Relaxed structures: GeSiO4

Films of GeSiO4 were cut with (001) or (100) faces. Each has the bulk's composition, and bare surfaces. The in-plane lattice was held at the bulk's, and all atoms relaxed.

GeSiO4 (P-421m), relaxed in LDA (VASP):
{"group": "P-42_1m", "cell": {"a": 4.269, "c": 5.555}, "sites": [["Ge", "2c", 0, 0.5, 0.1289], ["O", "4e", 0.1899, 0.6899, 0.8636], ["O", "4e", 0.1988, 0.6988, 0.3863], ["Si", "2c", 0, 0.5, 0.6207]]}

The (001) surface of GeSiO4 (P-421m), 11.1 Å film, relaxed in LDA (VASP):
24
Lattice="4.2687 0 0 0 4.2687 0 0 0 22.6786" pbc="T T F"
O 1.249 0.885 6.397
O 3.019 3.384 6.397
Ge 0 2.134 6.686
Si 2.134 0 7.739
O 3.387 1.253 7.967
O 0.881 3.016 7.967
O 1.276 0.858 9.162
O 2.992 3.411 9.162
Si 0 2.134 9.304
Ge 2.134 0 10.566
O 3.457 1.322 10.609
O 0.812 2.946 10.609
O 1.322 0.812 12.07
Ge 0 2.134 12.113
O 2.946 3.457 12.07
Si 2.134 0 13.374
O 3.411 1.276 13.516
O 0.858 2.992 13.516
O 1.253 0.881 14.711
O 3.016 3.387 14.711
Si 0 2.134 14.939
Ge 2.134 0 15.993
O 3.384 1.249 16.281
O 0.885 3.019 16.281

The (100) surface of GeSiO4 (P-421m), 8.5 Å film, relaxed in LDA (VASP):
24
Lattice="4.2687 0 0 0 5.5554 0 0 0 21.1002" pbc="T T F"
O 2.743 3.379 6.395
O 2.831 0.79 6.452
Ge 2.283 4.854 7.298
Si 2.268 2.097 7.399
O 1.244 0.758 8.075
O 1.207 3.411 8.124
O 3.413 2.15 8.678
O 3.451 4.796 8.707
Ge 0.058 0.711 9.483
Si 0.053 3.453 9.474
O 0.917 2.147 10.305
O 0.875 4.795 10.278
O 3.009 0.76 10.822
O 3.051 3.408 10.795
Si 2.188 2.103 11.626
Ge 2.193 4.845 11.617
O 1.316 0.759 12.393
O 1.279 3.406 12.423
O 3.342 2.144 12.976
O 3.378 4.797 13.025
Si 0.134 3.458 13.701
Ge 0.149 0.701 13.803
O 0.697 4.765 14.648
O 0.608 2.177 14.705
